Relaxed structures: Hf2SSeTe2

Sheets with different numbers of (100) layers were taken from layered Hf2SSeTe2, stacked as in the bulk. Indices refer to the conventional cell of the ordered crystal (Cm). Each sheet stands free in vacuum, and its atoms and in-plane lattice relaxed.

A sheet of Hf2SSeTe2 (Cm), 1 layer, relaxed in PBE+D3(BJ):
6
Lattice="6.5645 0 0 0 3.7427 0 0 0 16.7555" pbc="T T F"
Te 5.47 1.871 6.49
Se 2.164 0 6.844
Hf 6.546 0 8.392
Hf 3.302 1.871 8.399
S 4.393 0 9.733
Te 1.101 1.871 10.273

A sheet of Hf2SSeTe2 (Cm), 2 layers, relaxed in PBE+D3(BJ):
12
Lattice="6.5458 0 0 0 3.7453 0 0 0 23.2386" pbc="T T F"
Te 5.47 1.873 6.477
Se 2.187 0 6.845
Hf 0 0 8.383
Hf 3.323 1.873 8.397
S 4.403 0 9.748
Te 1.104 1.873 10.242
Te 2.533 0 12.997
Se 5.751 1.873 13.32
Hf 0.344 0 14.877
Hf 3.581 1.873 14.891
S 1.423 1.873 16.214
Te 4.708 0 16.769

A sheet of Hf2SSeTe2 (Cm), 4 layers, relaxed in PBE+D3(BJ):
24
Lattice="6.5367 0 0 0 3.7432 0 0 0 36.2048" pbc="T T F"
Te 5.461 1.872 6.491
Se 2.183 0 6.86
Hf 0 0 8.401
Hf 3.318 1.872 8.412
S 4.395 0 9.766
Te 1.1 1.872 10.259
Te 2.548 0 12.99
Se 5.774 1.872 13.33
Hf 0.379 0 14.881
Hf 3.597 1.872 14.891
S 1.448 1.872 16.237
Te 4.711 0 16.743
Te 6.163 1.872 19.46
Se 2.85 0 19.798
Hf 0.672 0 21.356
Hf 3.99 1.872 21.351
S 5.061 0 22.704
Te 1.788 1.872 23.213
Te 3.227 0 25.947
Se 6.439 1.872 26.269
Hf 1.039 0 27.828
Hf 4.272 1.872 27.84
S 2.115 1.872 29.165
Te 5.397 0 29.723
